RbCuS2 (Cmcm)

RbCuS2 was derived from CsCuO2 (Cmcm) by replacing O by S, then replacing Cs by Rb.

How was it computed?
VASP relaxed the cell in r2SCAN, with PBE PAW potentials (S, Cu, Rb_sv), a 500 eV cutoff, Gaussian smearing of 0.02 eV. That geometry also served for PBE (Quantum ESPRESSO). A copy was also relaxed with PBEsol (GPAW) and the machine-learned potential PET-OMAD-S.

Computing times, on virtual CPUs of a shared server
Method | k-points | One run
r2SCAN (VASP) | 5×5×4 | not given
r2SCAN (GPAW) | 5×5×4 | 8.2 min on 8 CPUs
PBEsol (GPAW) | 5×5×4 | 2.6 min on 2 CPUs
PBE (Quantum ESPRESSO) | 5×5×4 | not given
r2SCAN+D3(BJ) (GPAW) | 5×5×4 | 12 min on 8 CPUs
PET-OMAD-S | n/a | under 1 s on 1 CPU
One run is the wall time to compute the 8-atom cell from scratch, at fixed geometry with those k-points, plus any analysis of its bands, orbitals and charges, which differs between methods.

The formation energy's elemental references include the S8 molecule.

Where are the atoms?
The crystal is orthorhombic (Cmcm). Its primitive cell in extended XYZ format, in Å:
8
Lattice="2.8893 -6.6723 0 2.8893 6.6723 0 0 0 6.6297" pbc="T T T"
S 2.889 5.23 0.02
S 2.889 -5.23 6.609
S 2.889 -5.23 3.335
S 2.889 5.23 3.295
Cu 2.889 6.647 4.972
Cu 2.889 -6.647 1.657
Rb 2.889 2.301 4.972
Rb 2.889 -2.301 1.657

What is known of its stability?
At 0 K, PET-OMAD-S finds no imaginary vibration in a supercell of 64 atoms.

What does the calculation predict?
Band gap (eV): r2SCAN gives 1.08, PBEsol gives 0.84, PBE gives 0.90
Formation energy (eV/atom): r2SCAN gives −0.689, PBEsol gives −0.568, PET-OMAD-S gives −0.560
Volume per atom (Å³): r2SCAN gives 31.95, PBEsol gives 31.17, PET-OMAD-S gives 30.87
Bulk modulus (GPa): PET-OMAD-S gives 18
Harmonic-mean electron mass (m_e): r2SCAN gives 0.745, PBEsol gives 0.729

In r2SCAN the gap is indirect; the valence edge is mainly S p and Cu d; the conduction edge is mainly S p and Cu d.